Relaxed structures: TaNb3P4

One point defect at a time was put into TaNb3P4: P vacancy (site 1 of 4); Nb vacancy (site 1 of 3); P interstitial. The perfect cell has 24 atoms. Its lattice was held, and the atoms relaxed.

A neutral P vacancy (site 1 of 4) in TaNb3P4 (P1), 24-atom cell, relaxed in PBEsol (VASP):
23
Lattice="-1.8553 -3.3182 6.3574 4.0346 1.6591 6.3511 -5.8899 4.9774 0.0063" pbc="T T T"
Ta -0.481 1.662 1.593
P -4.565 4.98 2.107
P -1.823 0.003 2.906
P -1.816 3.318 2.925
Nb -4.113 3.321 3.974
Nb -1.376 -1.644 4.748
Nb -1.386 1.657 4.773
P 0.458 0.029 5.308
P -5.482 1.658 5.315
P 0.46 3.291 5.302
P -2.742 -0.037 6.092
P -2.743 3.354 6.094
Nb -5.029 0.001 7.153
Nb 0.855 1.661 7.166
Nb -5.025 3.318 7.16
Ta -2.325 1.661 7.942
Ta -2.339 4.972 7.961
P -0.52 -0.011 8.473
P -0.518 3.324 8.469
P -3.687 3.313 9.304
Nb -0.072 -1.663 10.315
Nb -0.071 1.661 10.32
Nb -3.236 1.647 11.117

A neutral Nb vacancy (site 1 of 3) in TaNb3P4 (P1), 24-atom cell, relaxed in PBEsol (VASP):
23
Lattice="-1.8553 -3.3182 6.3574 4.0346 1.6591 6.3511 -5.8899 4.9774 0.0063" pbc="T T T"
P -4.546 4.993 2.122
P -1.779 0.044 2.928
P -1.816 3.287 2.924
Nb 1.773 1.656 3.981
Nb -4.09 3.37 4.004
Nb -1.396 -1.663 4.764
P 0.356 -0.006 5.29
P -5.454 1.656 5.279
P 0.365 3.327 5.276
P -2.721 0.042 6.098
P 3.117 1.652 6.082
P -2.691 3.271 6.114
Nb -5.019 -0.009 7.137
Nb -5.011 3.323 7.122
Nb 0.871 1.66 7.157
Ta -2.333 -1.649 7.914
Ta -2.341 1.648 7.978
Ta -2.33 4.975 7.951
P -0.495 -0.003 8.466
P -0.501 3.306 8.507
P -3.71 3.324 9.263
Nb -0.048 1.613 10.357
Nb -3.25 1.66 11.119

A neutral P interstitial in TaNb3P4 (P1), 24-atom cell, relaxed in PBEsol (VASP):
25
Lattice="-1.8553 -3.3182 6.3574 4.0346 1.6591 6.3511 -5.8899 4.9774 0.0063" pbc="T T T"
Nb -3.206 3.308 0.859
P -4.768 4.97 2.106
P -1.836 -0.003 2.953
P -1.722 3.048 3.002
Nb -4.129 3.305 3.981
Nb -1.398 4.971 4.784
Nb -1.365 -1.606 4.874
Nb -1.369 1.615 4.864
P -5.463 1.662 5.349
P 0.427 3.31 5.341
P 0.468 0.01 5.354
P -2.791 0.018 6.119
P 3.109 1.668 6.082
P -2.759 3.287 6.113
Nb 0.854 1.665 7.178
Nb -5.046 3.321 7.212
Ta -2.342 -1.664 7.903
Ta -2.345 4.977 7.892
Ta -2.351 1.659 7.997
P -0.519 0.006 8.486
P -0.525 3.315 8.495
P -4.549 1.663 9.063
P -3.569 3.592 9.375
Nb -0.092 -1.645 10.315
Nb -0.116 1.661 10.355
